Computed properties of Sr2HfTaO6 (P4/mmm)

Sr2HfTaO6 was built from Sr2ZrRuO6 (P4/mmm; itself made from SrRuO3 by substitution) by replacing Zr by Hf, then replacing Ru by Ta.

Method
We optimised the atoms and lattice with plane-wave PBEsol in Quantum ESPRESSO, keeping the symmetry. For comparison we relaxed it with the machine-learned potential MACE-MPA-0 and PBE (our DFT code).

Computing times, on virtual CPUs of a shared Intel Xeon (Granite Rapids) server
Method | k-points | One run
PBEsol (Quantum ESPRESSO) | 6×6×8 | not given
PBE (our DFT code) | 6×6×8 | 30 s on 1 CPU
r2SCAN (our DFT code) | 6×6×8 | 37 s on 1 CPU
MACE-MPA-0 | n/a | under 1 s on 1 CPU
One run is the wall time to compute the 10-atom cell from scratch, at fixed geometry with those k-points, plus any analysis of its bands, orbitals and charges, which differs between methods.

A machine-learned potential finds that this structure, once disturbed, distorts and gains at least 11 meV per atom. The density of states is a broadened average over interpolated bands, and can be 20% or more from the value at the Fermi level itself.

Properties
Property | PBEsol | MACE-MPA-0 | PBE
Formation energy (eV/atom) | −3.186 | −3.255 | −3.050
Volume per atom (Å³) | 13.37 | 13.78 | 13.84
Bulk modulus (GPa) | n/a | 164 | n/a
Density of states at E_F (states/eV per atom) | 0.22 | n/a | 0.24
Shear modulus (GPa) | n/a | 78 | n/a
Highest phonon at Γ (cm⁻¹) | n/a | 681 | 757

It has no band gap in PBEsol, and the states at the Fermi level are mainly Ta d and Hf d.

Stability
At 0 K, PBEsol in our DFT code finds it unstable, with imaginary vibration at the zone centre (down to 132i cm⁻¹).

Structure
{"space_group": "P4/mmm (No. 123)", "abc_angstrom": [5.74, 5.74, 4.058], "angles": [90, 90, 90], "sites": [["O", "4j", 0.2463, 0.2463, 0], ["O", "1b", 0, 0, 0.5], ["O", "1d", 0.5, 0.5, 0.5], ["Sr", "2e", 0, 0.5, 0.5], ["Hf", "1c", 0.5, 0.5, 0], ["Ta", "1a", 0, 0, 0]]}